Relaxed structures: Ni5Sn

In Ni5Sn, a fraction x of the Sn atoms was replaced by Si. Every composition used one cell of 12 atoms with 2 of these sites, and the atoms and the lattice relaxed.

Ni5Sn (started in Cmmm), spin-polarized, relaxed in N12 (VASP) (doubtful):
{"group": "P2/m", "cell": {"a": 3.674, "b": 3.646, "c": 5.572, "beta": 109.23}, "sites": [["Ni", "1a", 0, 0, 0], ["Ni", "2m", 0.3253, 0, 0.6515], ["Ni", "2n", 0.1735, 0.5, 0.346], ["Sn", "1e", 0.5, 0.5, 0]]}

Ni5Sn (started in Cmmm), spin-polarized, relaxed in HSE06 (our DFT code) (doubtful):
{"group": "P2/m", "cell": {"a": 3.824, "b": 3.744, "c": 5.573, "beta": 110.02}, "sites": [["Ni", "1a", 0, 0, 0], ["Ni", "2m", 0.3285, 0, 0.6573], ["Ni", "2n", 0.1757, 0.5, 0.3513], ["Sn", "1e", 0.5, 0.5, 0]]}

Ni10SnSi (C2/m), spin-polarized, relaxed in PBEsol (our DFT code):
{"group": "C2/m", "cell": {"a": 7.213, "b": 7.157, "c": 5.447, "beta": 109.19}, "sites": [["Ni", "4e", 0.25, 0.25, 0], ["Ni", "4i", 0.1576, 0, 0.6706], ["Ni", "4i", 0.1727, 0.5, 0.6572], ["Ni", "8j", 0.0854, 0.2417, 0.34], ["Si", "2a", 0, 0, 0], ["Sn", "2b", 0, 0.5, 0]]}

Ni10SnSi (C2/m), spin-polarized, relaxed in N12 (VASP) (doubtful):
{"group": "C2/m", "cell": {"a": 7.273, "b": 7.247, "c": 5.371, "beta": 109.63}, "sites": [["Ni", "4e", 0.25, 0.25, 0], ["Ni", "4i", 0.1569, 0, 0.6718], ["Ni", "4i", 0.1731, 0.5, 0.656], ["Ni", "8j", 0.0852, 0.2412, 0.3392], ["Si", "2a", 0, 0, 0], ["Sn", "2b", 0, 0.5, 0]]}

Ni5Si (Cmmm), spin-polarized, relaxed in r2SCAN (our DFT code):
{"group": "Cmmm", "cell": {"a": 3.498, "b": 10.311, "c": 3.477}, "sites": [["Ni", "2a", 0, 0, 0], ["Ni", "4i", 0, 0.3346, 0], ["Ni", "4j", 0, 0.1632, 0.5], ["Si", "2c", 0, 0.5, 0.5]]}
